Relaxed structures: LaY2Pd9

In LaY2Pd9, one Y atom in 4 was replaced by Sc or Lu. All runs used one cell of 24 atoms, in which the atoms and the lattice relaxed.

LaY2Pd9 (P4/mmm), relaxed in HSE06:
{"group": "P4/mmm", "cell": {"a": 4.134, "c": 12.38}, "sites": [["La", "1a", 0, 0, 0], ["Pd", "1c", 0.5, 0.5, 0], ["Pd", "2e", 0, 0.5, 0.5], ["Pd", "2h", 0.5, 0.5, 0.3353], ["Pd", "4i", 0, 0.5, 0.1723], ["Y", "2g", 0, 0, 0.3371]]}

Sc substituting for Y in LaY2Pd9 (P4/mmm), 1 in 4, relaxed in r2SCAN:
{"group": "I4mm", "cell": {"a": 5.826, "c": 24.576}, "sites": [["La", "2a", 0, 0, 0.0005], ["La", "2a", 0, 0, 0.5013], ["Pd", "4b", 0, 0.5, 0.0009], ["Pd", "4b", 0, 0.5, 0.1678], ["Pd", "4b", 0, 0.5, 0.3314], ["Pd", "8c", 0.2454, 0.2454, 0.2479], ["Pd", "8c", 0.2455, 0.2455, 0.0883], ["Pd", "8c", 0.2499, 0.2499, 0.9137], ["Sc", "2a", 0, 0, 0.1687], ["Y", "2a", 0, 0, 0.3311], ["Y", "2a", 0, 0, 0.6686], ["Y", "2a", 0, 0, 0.8299]]}

Sc substituting for Y in LaY2Pd9 (P4/mmm), 1 in 4, relaxed in PBEsol:
{"group": "I4mm", "cell": {"a": 5.769, "c": 24.33}, "sites": [["La", "2a", 0, 0, 0.0004], ["La", "2a", 0, 0, 0.5013], ["Pd", "4b", 0, 0.5, 0.0008], ["Pd", "4b", 0, 0.5, 0.1678], ["Pd", "4b", 0, 0.5, 0.3314], ["Pd", "8c", 0.2458, 0.2458, 0.248], ["Pd", "8c", 0.2459, 0.2459, 0.0879], ["Pd", "8c", 0.2499, 0.2499, 0.9141], ["Sc", "2a", 0, 0, 0.1684], ["Y", "2a", 0, 0, 0.3314], ["Y", "2a", 0, 0, 0.6683], ["Y", "2a", 0, 0, 0.8303]]}

Sc substituting for Y in LaY2Pd9 (P4/mmm), 1 in 4, relaxed in HSE06:
{"group": "I4mm", "cell": {"a": 5.826, "c": 24.595}, "sites": [["La", "2a", 0, 0, 0.0006], ["La", "2a", 0, 0, 0.5012], ["Pd", "4b", 0, 0.5, 0.0009], ["Pd", "4b", 0, 0.5, 0.1677], ["Pd", "4b", 0, 0.5, 0.3315], ["Pd", "8c", 0.2458, 0.2458, 0.248], ["Pd", "8c", 0.2459, 0.2459, 0.088], ["Pd", "8c", 0.2499, 0.2499, 0.9139], ["Sc", "2a", 0, 0, 0.1687], ["Y", "2a", 0, 0, 0.331], ["Y", "2a", 0, 0, 0.6685], ["Y", "2a", 0, 0, 0.8301]]}

Lu substituting for Y in LaY2Pd9 (P4/mmm), 1 in 4, relaxed in r2SCAN:
{"group": "I4mm", "cell": {"a": 5.837, "c": 24.689}, "sites": [["La", "2a", 0, 0, 0.0004], ["La", "2a", 0, 0, 0.5004], ["Lu", "2a", 0, 0, 0.1685], ["Pd", "4b", 0, 0.5, 0.0003], ["Pd", "4b", 0, 0.5, 0.1677], ["Pd", "4b", 0, 0.5, 0.332], ["Pd", "8c", 0.2482, 0.2482, 0.2492], ["Pd", "8c", 0.2483, 0.2483, 0.0871], ["Pd", "8c", 0.2499, 0.2499, 0.9137], ["Y", "2a", 0, 0, 0.3311], ["Y", "2a", 0, 0, 0.6686], ["Y", "2a", 0, 0, 0.8307]]}

Lu substituting for Y in LaY2Pd9 (P4/mmm), 1 in 4, relaxed in PBEsol:
{"group": "I4mm", "cell": {"a": 5.78, "c": 24.447}, "sites": [["La", "2a", 0, 0, 0.0003], ["La", "2a", 0, 0, 0.5003], ["Lu", "2a", 0, 0, 0.1683], ["Pd", "4b", 0, 0.5, 0.0003], ["Pd", "4b", 0, 0.5, 0.1677], ["Pd", "4b", 0, 0.5, 0.3321], ["Pd", "8c", 0.2485, 0.2485, 0.2493], ["Pd", "8c", 0.2486, 0.2486, 0.0866], ["Pd", "8c", 0.2499, 0.2499, 0.9141], ["Y", "2a", 0, 0, 0.3314], ["Y", "2a", 0, 0, 0.6683], ["Y", "2a", 0, 0, 0.8311]]}

Lu substituting for Y in LaY2Pd9 (P4/mmm), 1 in 4, relaxed in HSE06:
{"group": "I4mm", "cell": {"a": 5.84, "c": 24.716}, "sites": [["La", "2a", 0, 0, 0.0005], ["La", "2a", 0, 0, 0.5003], ["Lu", "2a", 0, 0, 0.1685], ["Pd", "4b", 0, 0.5, 0.0002], ["Pd", "4b", 0, 0.5, 0.1676], ["Pd", "4b", 0, 0.5, 0.3322], ["Pd", "8c", 0.2487, 0.2487, 0.2494], ["Pd", "8c", 0.2488, 0.2488, 0.0867], ["Pd", "8c", 0.2499, 0.2499, 0.9139], ["Y", "2a", 0, 0, 0.3311], ["Y", "2a", 0, 0, 0.6685], ["Y", "2a", 0, 0, 0.831]]}
